Relaxed structures: NiCo2HfO6

Biaxial strain was applied to NiCo2HfO6 in the (0001) plane. Positive strain is tensile. The atoms and the rest of the lattice relaxed, so that the only stress is the imposed one.

NiCo2HfO6 (R3), spin-polarized, relaxed in PBEsol:
{"group": "R3", "cell": {"a": 4.978, "c": 13.297}, "sites": [["Co", "3a", 0, 0, 0.302], ["Co", "3a", 0, 0, 0.7965], ["Hf", "3a", 0, 0, 0.5082], ["Ni", "3a", 0, 0, 0.9983], ["O", "9b", 0.0173, 0.3874, 0.5617], ["O", "9b", 0.0196, 0.6469, 0.0601]]}

NiCo2HfO6 (R3), spin-polarized, relaxed in r2SCAN:
{"group": "R3", "cell": {"a": 5.035, "c": 13.653}, "sites": [["Co", "3a", 0, 0, 0.3055], ["Co", "3a", 0, 0, 0.7884], ["Hf", "3a", 0, 0, 0.5081], ["Ni", "3a", 0, 0, 0.9934], ["O", "9b", 0.0061, 0.7025, 0.393], ["O", "9b", 0.0103, 0.3724, 0.5654]]}

NiCo2HfO6 (R3), +0.8% biaxial strain in the (0001) plane, spin-polarized, relaxed in PBEsol:
{"group": "R3", "cell": {"a": 5.018, "c": 13.15}, "sites": [["Co", "3a", 0, 0, 0.3012], ["Co", "3a", 0, 0, 0.796], ["Hf", "3a", 0, 0, 0.5094], ["Ni", "3a", 0, 0, 0.999], ["O", "9b", 0.0183, 0.3879, 0.5614], ["O", "9b", 0.0205, 0.6461, 0.0601]]}

NiCo2HfO6 (R3), +0.8% biaxial strain in the (0001) plane, spin-polarized, relaxed in r2SCAN:
{"group": "R3", "cell": {"a": 5.075, "c": 13.543}, "sites": [["Co", "3a", 0, 0, 0.2117], ["Co", "3a", 0, 0, 0.695], ["Hf", "3a", 0, 0, 0.4912], ["Ni", "3a", 0, 0, 0.0061], ["O", "9b", 0.0376, 0.6742, 0.2737], ["O", "9b", 0.0391, 0.3442, 0.7682]]}

NiCo2HfO6 (R3), +1.6% biaxial strain in the (0001) plane, spin-polarized, relaxed in PBEsol:
{"group": "R3", "cell": {"a": 5.058, "c": 13.003}, "sites": [["Co", "3a", 0, 0, 0.3004], ["Co", "3a", 0, 0, 0.7955], ["Hf", "3a", 0, 0, 0.5107], ["Ni", "3a", 0, 0, 0.9997], ["O", "9b", 0.0192, 0.3884, 0.5612], ["O", "9b", 0.0214, 0.7095, 0.3934]]}

NiCo2HfO6 (R3), +1.6% biaxial strain in the (0001) plane, spin-polarized, relaxed in r2SCAN:
{"group": "R3", "cell": {"a": 5.116, "c": 13.436}, "sites": [["Co", "3a", 0, 0, 0.2119], ["Co", "3a", 0, 0, 0.6955], ["Hf", "3a", 0, 0, 0.4905], ["Ni", "3a", 0, 0, 0.0056], ["O", "9b", 0.039, 0.3448, 0.7684], ["O", "9b", 0.0393, 0.6755, 0.2736]]}

NiCo2HfO6 (R3), +2.4% biaxial strain in the (0001) plane, spin-polarized, relaxed in PBEsol:
{"group": "R3", "cell": {"a": 5.098, "c": 12.856}, "sites": [["Co", "3a", 0, 0, 0.2996], ["Co", "3a", 0, 0, 0.7951], ["Hf", "3a", 0, 0, 0.5121], ["Ni", "3a", 0, 0, 0.0003], ["O", "9b", 0.0201, 0.3888, 0.561], ["O", "9b", 0.0222, 0.7111, 0.3934]]}

NiCo2HfO6 (R3), +2.4% biaxial strain in the (0001) plane, spin-polarized, relaxed in r2SCAN:
{"group": "R3", "cell": {"a": 5.156, "c": 13.33}, "sites": [["Co", "3a", 0, 0, 0.304], ["Co", "3a", 0, 0, 0.788], ["Hf", "3a", 0, 0, 0.5101], ["Ni", "3a", 0, 0, 0.9949], ["O", "9b", 0.0101, 0.7076, 0.393], ["O", "9b", 0.0119, 0.3722, 0.5647]]}

NiCo2HfO6 (R3), +2.4% biaxial strain in the (0001) plane, other dimensions held, spin-polarized, relaxed in PBEsol:
{"group": "R3", "cell": {"a": 5.098, "c": 13.296}, "sites": [["Co", "3a", 0, 0, 0.3009], ["Co", "3a", 0, 0, 0.7962], ["Hf", "3a", 0, 0, 0.508], ["Ni", "3a", 0, 0, 0.9982], ["O", "9b", 0.0195, 0.3855, 0.5618], ["O", "9b", 0.0205, 0.7093, 0.3939]]}

NiCo2HfO6 (R3), +2.4% biaxial strain in the (0001) plane, other dimensions held, spin-polarized, relaxed in r2SCAN:
{"group": "R3", "cell": {"a": 5.156, "c": 13.652}, "sites": [["Co", "3a", 0, 0, 0.3048], ["Co", "3a", 0, 0, 0.7873], ["Hf", "3a", 0, 0, 0.5086], ["Ni", "3a", 0, 0, 0.9936], ["O", "9b", 0.0092, 0.7073, 0.3933], ["O", "9b", 0.0117, 0.3697, 0.5654]]}
